Relaxed structures: Fe3NiB4

A uniaxial stress strained Fe3NiB4 along [100]. Positive strain is tensile. Indices refer to the conventional cell of the ordered crystal (Cm). The atoms and the rest of the lattice relaxed, so that the only stress is the imposed one.

Fe3NiB4 (Cm), -1% uniaxial strain along [100], spin-polarized, relaxed in PBE (VASP):
{"group": "Cm", "cell": {"a": 5.708, "b": 5.997, "c": 3.967, "beta": 110.98}, "sites": [["B", "2a", 0.4023, 0.5, 0.1352], ["B", "2a", 0.422, 0, 0.1516], ["B", "4b", 0.3392, 0.2475, 0.8577], ["Fe", "2a", 0.059, 0.5, 0.7291], ["Fe", "4b", 0.1943, 0.2392, 0.2807], ["Ni", "2a", 0.0497, 0, 0.7073]]}

Fe3NiB4 (Cm), -0.5% uniaxial strain along [100], spin-polarized, relaxed in PBE (VASP):
{"group": "Cm", "cell": {"a": 5.737, "b": 5.985, "c": 3.966, "beta": 111.09}, "sites": [["B", "2a", 0.4023, 0.5, 0.135], ["B", "2a", 0.422, 0, 0.1518], ["B", "4b", 0.3392, 0.2474, 0.8576], ["Fe", "2a", 0.0591, 0.5, 0.7294], ["Fe", "4b", 0.1943, 0.239, 0.2807], ["Ni", "2a", 0.0495, 0, 0.7071]]}

Fe3NiB4 (Cm), +0.5% uniaxial strain along [100], spin-polarized, relaxed in PBE (VASP):
{"group": "Cm", "cell": {"a": 5.794, "b": 5.96, "c": 3.964, "beta": 111.32}, "sites": [["B", "2a", 0.4023, 0.5, 0.1346], ["B", "2a", 0.4222, 0, 0.1521], ["B", "4b", 0.3392, 0.2472, 0.8575], ["Fe", "2a", 0.0593, 0.5, 0.7297], ["Fe", "4b", 0.1943, 0.2387, 0.2808], ["Ni", "2a", 0.0492, 0, 0.7069]]}

Fe3NiB4 (Cm), +1% uniaxial strain along [100], spin-polarized, relaxed in PBE (VASP):
{"group": "Cm", "cell": {"a": 5.823, "b": 5.948, "c": 3.963, "beta": 111.43}, "sites": [["B", "2a", 0.4023, 0.5, 0.1345], ["B", "2a", 0.4222, 0, 0.1524], ["B", "4b", 0.3391, 0.2471, 0.8575], ["Fe", "2a", 0.0594, 0.5, 0.7299], ["Fe", "4b", 0.1944, 0.2385, 0.2808], ["Ni", "2a", 0.049, 0, 0.7067]]}

Fe3NiB4 (Cm), +1% uniaxial strain along [100], other dimensions held, spin-polarized, relaxed in PBE (VASP):
{"group": "Cm", "cell": {"a": 5.823, "b": 5.972, "c": 3.97, "beta": 111.4}, "sites": [["B", "2a", 0.4024, 0.5, 0.1342], ["B", "2a", 0.422, 0, 0.1521], ["B", "4b", 0.3392, 0.2472, 0.8578], ["Fe", "2a", 0.0593, 0.5, 0.73], ["Fe", "4b", 0.1943, 0.2387, 0.2807], ["Ni", "2a", 0.0492, 0, 0.7068]]}
